Crystal record: La3YSn4 (Cm)

La3YSn4 was derived from LaSn (Cmcm) by replacing 25% of the La by Y in an ordered pattern.

Method
Our DFT code relaxed the cell in r2SCAN, with our DFT code's soft PAW datasets, plane waves to 500 eV, Gaussian smearing of 0.1 eV. A copy was also relaxed with PBEsol (our DFT code) and the machine-learned potential MACE-MPA-0.

Computing times, on virtual CPUs of a shared AMD EPYC server
Method | k-points | One run
r2SCAN (our DFT code) | 6×6×6 | 3.2 min on 1 CPU
PBEsol (our DFT code) | 6×6×6 | 2.2 min on 1 CPU
r2SCAN+SOC (our DFT code) | 6×6×6 | 3.1 min on 4 CPUs
MACE-MPA-0 | n/a | under 1 s on 1 CPU
One run is the wall time to compute the 8-atom cell from scratch, at fixed geometry with those k-points, plus any analysis of its bands, orbitals and charges, which differs between methods.

The density of states is a broadened average over interpolated bands, and can be 20% or more from the value at the Fermi level itself.

Structure
The crystal is monoclinic, Cm (No. 8), with a = 9.513 Å, b = 8.824 Å, c = 6.397 Å, β = 111.9°. Its sites are Sn 2a (0.672, 0, 0.185), 2a (0.164, 0, 0.165), 4b (0.081, 0.252, 0.823); Y 2a (0.810, 0, 0.735); La 2a (0.305, 0, 0.724), 4b (0.443, 0.249, 0.273).

Properties
Property | r2SCAN | PBEsol | MACE-MPA-0
Formation energy (eV/atom) | −0.893 | −0.829 | −0.794
Volume per atom (Å³) | 31.14 | 29.90 | 31.18
Bulk modulus (GPa) | 61 | 64 | 54
Density of states within 0.4 eV of E_F (states/eV per atom) | 0.68 | 0.74 | n/a
Shear modulus (GPa) | 33 | 33 | 26
Debye temperature from elasticity (K) | 236 | 235 | 212

It has no band gap in r2SCAN, and the states at the Fermi level are mainly La d and Sn p. PBEsol in the program GPAW has no result, as it didn't converge within the allowed steps.

Stability
At 0 K, PBEsol finds no imaginary vibration at the zone centre. Its r2SCAN energy of mixing from LaSn and YSn in the Cmcm structure is +18 meV/atom.